Crystal record: InVNbO6 (P42nm)

The starting structure is that of SbCrVO6 (P42nm), with Sb replaced by Nb, and Cr replaced by In.

VASP relaxed the atoms and the lattice in PBE+U, with PBE PAW potentials (O, V_pv, Nb_pv, In_d), a 520 eV cutoff, Gaussian smearing of 0.05 eV, U = 3.25 eV on V d and 5×5×3 k-points along the computed cell's own vectors. r2SCAN was run once at that geometry, with no U, from the same starting spins. The spins are collinear and spin–orbit coupling is left out, so no moment has an orbital part. An atom's moment is the part within a sphere round it, so the atoms' moments needn't add up to the cell's. In a test, such moments on V to Ni lay typically 0.2 to 0.4 μB from measured ordered moments. In a test, a search of spin orders like the one below ended with antiparallel spins for three in four known antiferromagnets, and with parallel ones for seven in eight ferromagnets.

Computing times, on virtual CPUs of a shared Intel Xeon server
Method | k-points | Work | Runs | Total CPU time
PBE+U (VASP) | 5×5×3 | 1 cell of 18 atoms, relaxed | 3 | 21 min
r2SCAN (VASP) | 5×5×3 | 1 cell of 18 atoms, fixed geometry | 1 | 25 min
A total includes any relaxation, mostly from another method's geometry, and further runs for band edges, spin states, other properties or references, whose cells and meshes can differ.

The PBE+U formation energy is against the pure elements, each relaxed by the same method but with no U on V. It includes the fitted corrections of Wang et al. (2021) that the Materials Project uses: −0.687 eV for each O and −1.700 eV for each V. In a test on known compounds, such values lay typically 0.05 eV per atom from measured enthalpies, and over 0.18 in one case of ten. It doesn't show whether the crystal is stable against other compounds.

The crystal is tetragonal (P42nm). Its 18-atom cell in extended XYZ format, in Å:
18
Lattice="4.7654 0 0 0 4.7654 0 0 0 9.4637" pbc="T T T"
O 1.51 3.255 7.899
O 3.255 1.51 7.899
O 3.893 3.893 3.167
O 0.872 0.872 3.167
O 1.361 3.405 4.854
O 3.405 1.361 4.854
O 3.744 3.744 0.122
O 1.022 1.022 0.122
O 1.414 3.351 1.446
O 3.351 1.414 1.446
O 3.797 3.797 6.178
O 0.969 0.969 6.178
V 0 0 4.728
V 2.383 2.383 9.46
Nb 0 0 1.585
Nb 2.383 2.383 6.317
In 2.383 2.383 3.144
In 0 0 7.876

Spin moments in μB, in the same order of atoms:
PBE+U: −0.01 −0.01 −0.01 −0.01 −0.03 −0.03 −0.03 −0.03 −0.01 −0.01 −0.01 −0.01 1.03 1.03 0.02 0.02 0.01 0.01
r2SCAN: 0.00 0.00 0.00 0.00 −0.04 −0.04 −0.04 −0.04 −0.01 −0.01 −0.01 −0.01 1.01 1.01 0.04 0.04 0.02 0.02

Property | Method and value
Net spin moment of the 18-atom cell | PBE+U gives 2.00 μB, r2SCAN gives 2.00 μB
Formation energy | PBE+U gives −2.531 eV/atom
Volume | PBE+U gives 11.94 Å³ per atom

In PBE+U the state given has parallel spins, and a gap at the computed k-points. Its spins started with sizes of 3 μB on V and 0.6 μB on Nb. The crystal was first relaxed from a start with parallel spins, and one other pattern of signs was then tried at that geometry. The first state is the one given. The other had antiparallel spins that cancel, and lay within 1 meV per atom of V of it, above or below. So small a difference leaves the true order open. The relaxation kept the symmetry of the atoms and their starting spins. Any distortions of under 0.02 Å were then averaged out.